Crystal record: Zn4PTe2Br (Pmm2)

Zn4PTe2Br was built from Cd4PTe2Br (Pmm2; itself made from Cd2SeTe by substitution) by replacing Cd by Zn.

How was it computed?
The geometry is from PBE (Quantum ESPRESSO, 45 Ry cutoff) under symmetry constraints. Single-point runs followed with the hybrid PBE0@PBE (GPAW). Values from the machine-learned potential PET-MAD-S 1.6 follow a separate relaxation.

Computing times, on virtual CPUs of a shared server
Method | k-points | One run
PBE (Quantum ESPRESSO) | 9×4×6 | 4 min on 8 CPUs
PBE0@PBE (GPAW) | 5×3×4 | not given
PET-MAD-S 1.6 | n/a | under 1 s on 1 CPU
One run is the wall time to compute the 8-atom cell from scratch, at fixed geometry with those k-points, plus any analysis of its bands, orbitals and charges, which differs between methods.

Spin-orbit coupling is left out of the properties listed below, though the crystal holds Te. The formation energy's elemental references include the Br2 molecule and orthorhombic P.

What does the calculation predict?
Property | Method and value
Band gap (eV) | PBE gives 0.82, PBE0@PBE gives 2.31
Formation energy (eV/atom) | PBE gives −0.442, PET-MAD-S 1.6 gives −0.564
Volume per atom (Å³) | PBE gives 27.37, PET-MAD-S 1.6 gives 26.41

In PBE the gap is indirect; the valence edge is mainly Te p and P p. Local-orbital PBEsol in the program SIESTA disagrees on the formation energy, giving −0.300 eV/atom.

What is known of its stability?
At 0 K, PET-MAD-S 1.6 finds almost no stiffness against one strain.

Where are the atoms?
data_Zn4PTe2Br
_symmetry_space_group_name_H-M 'Pmm2'
_symmetry_Int_Tables_number 25
_cell_length_a 4.215
_cell_length_b 8.724
_cell_length_c 5.954
_cell_angle_alpha 90
_cell_angle_beta 90
_cell_angle_gamma 90
loop_
_atom_site_label
_atom_site_fract_x
_atom_site_fract_y
_atom_site_fract_z
P1 0.5 0 0.0151
Br1 0.5 0.5 0.0156
Zn1 0 0 0.1906
Zn2 0.5 0.1932 0.7523
Zn3 0 0.5 0.2818
Te1 0 0.2411 0.4961